Relaxed structures: SrCa3Zn8

One point defect at a time was put into SrCa3Zn8: Sr-on-Ca antisite (next to 3 Ca, 1 Sr and 12 Zn); Zn vacancy (site 1 of 4). The perfect cell has 36 atoms. Its lattice was held, and the atoms relaxed.

SrCa3Zn8 (P3m1), relaxed in r2SCAN+SOC:
{"group": "P3m1", "cell": {"a": 5.637, "c": 8.786}, "sites": [["Ca", "1a", 0, 0, 0.3892], ["Ca", "1b", "1/3", "2/3", 0.4962], ["Ca", "1b", "1/3", "2/3", 0.8813], ["Sr", "1a", 0, 0, 0.9972], ["Zn", "1c", "2/3", "1/3", 0.4377], ["Zn", "1c", "2/3", "1/3", 0.9412], ["Zn", "3d", 0.3452, 0.1726, 0.6867], ["Zn", "3d", 0.503, 0.0059, 0.1936]]}

A neutral Sr-on-Ca antisite (next to 3 Ca, 1 Sr and 12 Zn) in SrCa3Zn8 (P3m1), 36-atom cell, relaxed in r2SCAN:
{"group": "R3", "cell": {"a": 9.766, "c": 26.359}, "sites": [["Ca", "3a", 0, 0, 0.1288], ["Ca", "3a", 0, 0, 0.4624], ["Ca", "9b", 0, 0.3341, 0.8324], ["Ca", "9b", 0.0001, 0.3325, 0.6272], ["Sr", "3a", 0, 0, 0.3315], ["Sr", "3a", 0, 0, 0.6664], ["Sr", "3a", 0, 0, 0.7974], ["Sr", "3a", 0, 0, 0.9973], ["Zn", "9b", 0.0002, 0.4955, 0.731], ["Zn", "9b", 0.0003, 0.8196, 0.897], ["Zn", "9b", 0.0007, 0.6656, 0.9808], ["Zn", "9b", 0.001, 0.8297, 0.2285], ["Zn", "9b", 0.0057, 0.6719, 0.1457], ["Zn", "9b", 0.006, 0.5099, 0.0641], ["Zn", "9b", 0.1621, 0.8226, 0.7309], ["Zn", "9b", 0.164, 0.6679, 0.2289]]}

A neutral Sr-on-Ca antisite (next to 3 Ca, 1 Sr and 12 Zn) in SrCa3Zn8 (P3m1), 36-atom cell, relaxed in PBEsol:
{"group": "R3", "cell": {"a": 9.663, "c": 26.169}, "sites": [["Ca", "3a", 0, 0, 0.5379], ["Ca", "3a", 0, 0, 0.8714], ["Ca", "9b", 0, 0.3327, 0.3728], ["Ca", "9b", 0.0006, 0.3333, 0.5008], ["Sr", "3a", 0, 0, 0.002], ["Sr", "3a", 0, 0, 0.2034], ["Sr", "3a", 0, 0, 0.3337], ["Sr", "3a", 0, 0, 0.6682], ["Zn", "9b", 0.0004, 0.6622, 0.1874], ["Zn", "9b", 0.0009, 0.8311, 0.4377], ["Zn", "9b", 0.0015, 0.6675, 0.3527], ["Zn", "9b", 0.005, 0.5077, 0.6025], ["Zn", "9b", 0.1565, 0.6668, 0.7697], ["Zn", "9b", 0.1636, 0.3334, 0.6023], ["Zn", "9b", 0.1639, 0.6674, 0.438], ["Zn", "9b", 0.1645, 0.8262, 0.2693]]}

A neutral Sr-on-Ca antisite (next to 3 Ca, 1 Sr and 12 Zn) in SrCa3Zn8 (P3m1), 36-atom cell, relaxed in r2SCAN+SOC:
{"group": "R3", "cell": {"a": 9.764, "c": 26.358}, "sites": [["Ca", "3a", 0, 0, 0.5376], ["Ca", "3a", 0, 0, 0.8712], ["Ca", "9b", 0.0007, 0.3333, 0.5009], ["Ca", "9b", 0.0009, 0.3342, 0.0394], ["Sr", "3a", 0, 0, 0.0027], ["Sr", "3a", 0, 0, 0.2026], ["Sr", "3a", 0, 0, 0.3335], ["Sr", "3a", 0, 0, 0.6685], ["Zn", "9b", 0.0005, 0.6614, 0.1876], ["Zn", "9b", 0.0013, 0.8308, 0.4378], ["Zn", "9b", 0.0018, 0.6678, 0.3526], ["Zn", "9b", 0.0063, 0.5108, 0.6025], ["Zn", "9b", 0.1529, 0.6669, 0.7696], ["Zn", "9b", 0.1621, 0.3335, 0.6023], ["Zn", "9b", 0.1628, 0.8234, 0.2692], ["Zn", "9b", 0.1632, 0.6677, 0.4382]]}

A neutral Zn vacancy (site 1 of 4) in SrCa3Zn8 (P3m1), 36-atom cell, relaxed in r2SCAN:
{"group": "R3", "cell": {"a": 9.766, "c": 26.359}, "sites": [["Ca", "9b", 0.0001, 0.6678, 0.4987], ["Ca", "9b", 0.0005, 0.6671, 0.9594], ["Ca", "9b", 0.0011, 0.3334, 0.7964], ["Sr", "9b", 0.0002, 0.333, 0.3332], ["Zn", "3a", 0, 0, 0.1454], ["Zn", "3a", 0, 0, 0.3137], ["Zn", "3a", 0, 0, 0.4798], ["Zn", "3a", 0, 0, 0.6434], ["Zn", "3a", 0, 0, 0.9843], ["Zn", "9b", 0.0001, 0.1614, 0.2286], ["Zn", "9b", 0.0001, 0.8353, 0.3981], ["Zn", "9b", 0.0002, 0.8403, 0.7301], ["Zn", "9b", 0.0003, 0.1636, 0.5617], ["Zn", "9b", 0.1566, 0.0003, 0.8968], ["Zn", "9b", 0.1664, 0.667, 0.7317]]}

A neutral Zn vacancy (site 1 of 4) in SrCa3Zn8 (P3m1), 36-atom cell, relaxed in PBEsol:
{"group": "R3", "cell": {"a": 9.663, "c": 26.169}, "sites": [["Ca", "9b", 0.0002, 0.6664, 0.7071], ["Ca", "9b", 0.001, 0.6667, 0.501], ["Ca", "9b", 0.0011, 0.3335, 0.204], ["Sr", "9b", 0, 0.3328, 0.0001], ["Zn", "3a", 0, 0, 0.0198], ["Zn", "3a", 0, 0, 0.1877], ["Zn", "3a", 0, 0, 0.3496], ["Zn", "3a", 0, 0, 0.6897], ["Zn", "3a", 0, 0, 0.8536], ["Zn", "9b", 0.0001, 0.1583, 0.4367], ["Zn", "9b", 0.0001, 0.163, 0.1047], ["Zn", "9b", 0.0003, 0.8326, 0.2682], ["Zn", "9b", 0.161, 0.1609, 0.6032], ["Zn", "9b", 0.1648, 0.0003, 0.7716], ["Zn", "9b", 0.1658, 0.1656, 0.9352]]}

A neutral Zn vacancy (site 1 of 4) in SrCa3Zn8 (P3m1), 36-atom cell, relaxed in r2SCAN+SOC:
{"group": "R3", "cell": {"a": 9.764, "c": 26.358}, "sites": [["Ca", "9b", 0, 0.3344, 0.2035], ["Ca", "9b", 0, 0.6662, 0.0406], ["Ca", "9b", 0.0011, 0.6667, 0.8346], ["Sr", "9b", 0.0005, 0.3337, 0.0002], ["Zn", "3a", 0, 0, 0.0233], ["Zn", "3a", 0, 0, 0.1869], ["Zn", "3a", 0, 0, 0.353], ["Zn", "3a", 0, 0, 0.5213], ["Zn", "3a", 0, 0, 0.6824], ["Zn", "9b", 0.0003, 0.1566, 0.7699], ["Zn", "9b", 0.0003, 0.8331, 0.6016], ["Zn", "9b", 0.1599, 0.1597, 0.9366], ["Zn", "9b", 0.1614, 0.0001, 0.438], ["Zn", "9b", 0.1636, 0.0002, 0.105], ["Zn", "9b", 0.1648, 0.1647, 0.2686]]}
